Computed properties of Mo2Cu (P-3m1)

This crystal was built from Co2Cu (P-3m1; itself made from Co by substitution) by replacing Co by Mo.

Structure relaxed by PBEsol in the program VASP. Relaxed separately: the machine-learned potential MACE-MPA-0.

Computing times, on virtual CPUs of a shared server
Method | k-points | One run
PBEsol (VASP) | 14×14×1 | 2.5 min on 6 CPUs
MACE-MPA-0 | n/a | under 1 s on 1 CPU
One run is the wall time to compute the 12-atom cell from scratch, at fixed geometry with those k-points, plus any analysis of its bands, orbitals and charges, which differs between methods.

A machine-learned potential finds that this structure, once disturbed, distorts and gains at least 198 meV per atom. The density of states is a broadened average over interpolated bands, and can be 20% or more from the value at the Fermi level itself.

{"space_group": "P-3m1 (No. 164)", "abc_angstrom": [2.69, 2.69, 27.573], "angles": [90, 90, 120], "sites": [["Mo", "2d", 0.3333, 0.6667, 0.1165], ["Mo", "2d", 0.3333, 0.6667, 0.2782], ["Mo", "2d", 0.6667, 0.3333, 0.3666], ["Mo", "2d", 0.3333, 0.6667, 0.4554], ["Cu", "2d", 0.6667, 0.3333, 0.0366], ["Cu", "2d", 0.6667, 0.3333, 0.1971]]}

Method | Formation energy (eV/atom) | Volume per atom (Å³) | Density of states within 0.4 eV of E_F (states/eV per atom)
PBEsol | 0.379 | 14.40 | 0.93
MACE-MPA-0 | 0.368 | 14.92 | n/a

It has no band gap in PBEsol, and the states at the Fermi level are mainly Mo d. The force field EAM disagrees on the volume per atom, giving 16.03 Å³.

At 0 K, MACE-MPA-0 finds it unstable, with imaginary vibration at the zone centre (down to 55i cm⁻¹). In PBEsol it is unstable against its elements.